Computed properties of InGa2Al2BAs6 (Cm)

InGa2Al2BAs6 was derived from Ga3Al2BAs6 (Cm; itself made from AlAs by substitution) by replacing 33.3% of the Ga by In in an ordered pattern.

Method
We optimised the atoms and lattice with plane-wave HSE06 in VASP, keeping the symmetry. For comparison we relaxed it with r2SCAN (VASP).

Computing times, on virtual CPUs of a shared Intel Xeon server
Method | k-points | One run
HSE06 (VASP) | 3×2×3 | 6.8 min on 16 CPUs
r2SCAN (VASP) | 7×4×7 | 3.4 min on 8 CPUs
One run is the wall time to compute the 12-atom cell from scratch, at fixed geometry with those k-points, plus any analysis of its bands, orbitals and charges, which differs between methods. Semilocal runs correct the energies, forces and stresses of HSE06 (VASP) for a coarse k-mesh, and a single run's time leaves them out.

The HSE06 k-mesh is coarse, which can put its gap about 0.1 eV off.

Structure
The crystal is monoclinic (Cm). Its primitive cell in fractional coordinates:
a, b, c = 3.949, 6.883, 10.536 Å; α, β, γ = 109.67°, 100.8°, 90°
B 0.3339 0.9969 0.6678
Al 0.6713 0.9933 0.3425
Al 0.1702 0.5137 0.3404
In 0.0003 0.0075 0.0006
Ga 0.4946 0.4878 0.9893
Ga 0.8318 0.5005 0.6635
As 0.4412 0.1169 0.8823
As 0.7981 0.1029 0.5963
As 0.1352 0.1378 0.2705
As 0.9561 0.6129 0.9121
As 0.2963 0.6639 0.5926
As 0.621 0.6158 0.2421

Properties
Band gap (eV): HSE06 gives 0.82, r2SCAN gives 0.35
Formation energy (eV/atom): HSE06 gives −0.327, r2SCAN gives −0.325
Volume per atom (Å³): HSE06 gives 22.02, r2SCAN gives 22.07

In HSE06 the gap is direct; the valence edge is mainly As p. PBEsol in the program VASP disagrees on the formation energy, giving −0.174 eV/atom. The machine-learned potential PET-OMAD-S disagrees on the formation energy, giving −0.176 eV/atom. The tight-binding model GFN1-xTB has no result, as it failed a test of convergence.

Stability
At 0 K, the machine-learned potential PET-OMAD-S finds no imaginary vibration in a supercell of 48 atoms. Its HSE06 energy of mixing from Ga3Al2BAs6 and In3Al2BAs6 in the Cm structure is +4 meV/atom.